Relaxed structures: Ba4SrCaN2Bi2

In Ba4SrCaN2Bi2, every Ca atom was replaced by Mg, Cd or Pb. Each began in the structure of Ba4SrCaN2Bi2, and the atoms and the lattice relaxed within its symmetry.

Ba4SrCaN2Bi2 (Cmmm), relaxed in SOGGA (VASP):
{"group": "Cmmm", "cell": {"a": 10.125, "b": 10.909, "c": 5.457}, "sites": [["Ba", "4e", 0.25, 0.25, 0], ["Ba", "4h", 0.2437, 0, 0.5], ["Bi", "4j", 0, 0.2544, 0.5], ["Ca", "2a", 0, 0, 0], ["N", "4g", 0.2381, 0, 0], ["Sr", "2b", 0, 0.5, 0]]}

Ba4SrCaN2Bi2 (Cmmm), relaxed in HSE06 (VASP):
{"group": "Cmmm", "cell": {"a": 10.246, "b": 11.09, "c": 5.541}, "sites": [["Ba", "4e", 0.25, 0.25, 0], ["Ba", "4h", 0.2432, 0, 0.5], ["Bi", "4j", 0, 0.2566, 0.5], ["Ca", "2a", 0, 0, 0], ["N", "4g", 0.2367, 0, 0], ["Sr", "2b", 0, 0.5, 0]]}

Ba4SrCaN2Bi2 (Cmmm), relaxed in AM05 (SIESTA):
{"group": "Cmmm", "cell": {"a": 10.107, "b": 11.046, "c": 5.527}, "sites": [["Ba", "4e", 0.25, 0.25, 0], ["Ba", "4h", 0.2427, 0, 0.5], ["Bi", "4j", 0, 0.2555, 0.5], ["Ca", "2a", 0, 0, 0], ["N", "4g", 0.2378, 0, 0], ["Sr", "2b", 0, 0.5, 0]]}

Ba4SrMgN2Bi2 (Cmmm), relaxed in PBEsol (VASP):
{"group": "Cmmm", "cell": {"a": 9.502, "b": 11.197, "c": 5.551}, "sites": [["Ba", "4e", 0.25, 0.25, 0], ["Ba", "4h", 0.2261, 0, 0.5], ["Bi", "4j", 0, 0.2759, 0.5], ["Mg", "2a", 0, 0, 0], ["N", "4g", 0.216, 0, 0], ["Sr", "2b", 0, 0.5, 0]]}

Ba4SrMgN2Bi2 (Cmmm), relaxed in HSE06 (VASP):
{"group": "Cmmm", "cell": {"a": 9.621, "b": 11.341, "c": 5.589}, "sites": [["Ba", "4e", 0.25, 0.25, 0], ["Ba", "4h", 0.2242, 0, 0.5], ["Bi", "4j", 0, 0.2791, 0.5], ["Mg", "2a", 0, 0, 0], ["N", "4g", 0.2118, 0, 0], ["Sr", "2b", 0, 0.5, 0]]}

Ba4SrMgN2Bi2 (Cmmm), relaxed in AM05 (SIESTA):
{"group": "Cmmm", "cell": {"a": 9.526, "b": 11.264, "c": 5.59}, "sites": [["Ba", "4e", 0.25, 0.25, 0], ["Ba", "4h", 0.2267, 0, 0.5], ["Bi", "4j", 0, 0.2751, 0.5], ["Mg", "2a", 0, 0, 0], ["N", "4g", 0.2182, 0, 0], ["Sr", "2b", 0, 0.5, 0]]}

Ba4SrCdN2Bi2 (Cmmm), relaxed in PBEsol (VASP):
{"group": "Cmmm", "cell": {"a": 9.444, "b": 11.289, "c": 5.575}, "sites": [["Ba", "4e", 0.25, 0.25, 0], ["Ba", "4h", 0.222, 0, 0.5], ["Bi", "4j", 0, 0.2796, 0.5], ["Cd", "2a", 0, 0, 0], ["N", "4g", 0.2256, 0, 0], ["Sr", "2b", 0, 0.5, 0]]}

Ba4SrCdN2Bi2 (Cmmm), relaxed in HSE06 (VASP):
{"group": "Cmmm", "cell": {"a": 9.587, "b": 11.424, "c": 5.616}, "sites": [["Ba", "4e", 0.25, 0.25, 0], ["Ba", "4h", 0.223, 0, 0.5], ["Bi", "4j", 0, 0.2806, 0.5], ["Cd", "2a", 0, 0, 0], ["N", "4g", 0.2238, 0, 0], ["Sr", "2b", 0, 0.5, 0]]}

Ba4SrCdN2Bi2 (Cmmm), relaxed in AM05 (SIESTA):
{"group": "Cmmm", "cell": {"a": 9.447, "b": 11.345, "c": 5.605}, "sites": [["Ba", "4e", 0.25, 0.25, 0], ["Ba", "4h", 0.223, 0, 0.5], ["Bi", "4j", 0, 0.2787, 0.5], ["Cd", "2a", 0, 0, 0], ["N", "4g", 0.2257, 0, 0], ["Sr", "2b", 0, 0.5, 0]]}

Ba4SrPbN2Bi2 (Cmmm), unstable to distortion according to a learned potential, relaxed in PBEsol (VASP) (doubtful: two programs disagree under PBEsol):
{"group": "Cmmm", "cell": {"a": 10.409, "b": 10.919, "c": 5.404}, "sites": [["Ba", "4e", 0.25, 0.25, 0], ["Ba", "4h", 0.2325, 0, 0.5], ["Bi", "4j", 0, 0.2543, 0.5], ["N", "4g", 0.2414, 0.5, 0], ["Pb", "2a", 0, 0, 0], ["Sr", "2b", 0, 0.5, 0]]}

Ba4SrPbN2Bi2 (Cmmm), unstable to distortion according to a learned potential, relaxed in SOGGA (VASP):
{"group": "Cmmm", "cell": {"a": 10.37, "b": 10.876, "c": 5.383}, "sites": [["Ba", "4e", 0.25, 0.25, 0], ["Ba", "4h", 0.2322, 0, 0.5], ["Bi", "4j", 0, 0.2542, 0.5], ["N", "4g", 0.242, 0.5, 0], ["Pb", "2a", 0, 0, 0], ["Sr", "2b", 0, 0.5, 0]]}

Ba4SrPbN2Bi2 (Cmmm), unstable to distortion according to a learned potential, relaxed in HSE06 (VASP):
{"group": "Cmmm", "cell": {"a": 10.55, "b": 11.03, "c": 5.468}, "sites": [["Ba", "4e", 0.25, 0.25, 0], ["Ba", "4h", 0.2363, 0, 0.5], ["Bi", "4j", 0, 0.2504, 0.5], ["N", "4g", 0.2415, 0.5, 0], ["Pb", "2a", 0, 0, 0], ["Sr", "2b", 0, 0.5, 0]]}

Ba4SrPbN2Bi2 (Cmmm), unstable to distortion according to a learned potential, relaxed in AM05 (SIESTA):
{"group": "Cmmm", "cell": {"a": 10.386, "b": 11.016, "c": 5.456}, "sites": [["Ba", "4e", 0.25, 0.25, 0], ["Ba", "4h", 0.232, 0, 0.5], ["Bi", "4j", 0, 0.2564, 0.5], ["N", "4g", 0.2421, 0.5, 0], ["Pb", "2a", 0, 0, 0], ["Sr", "2b", 0, 0.5, 0]]}
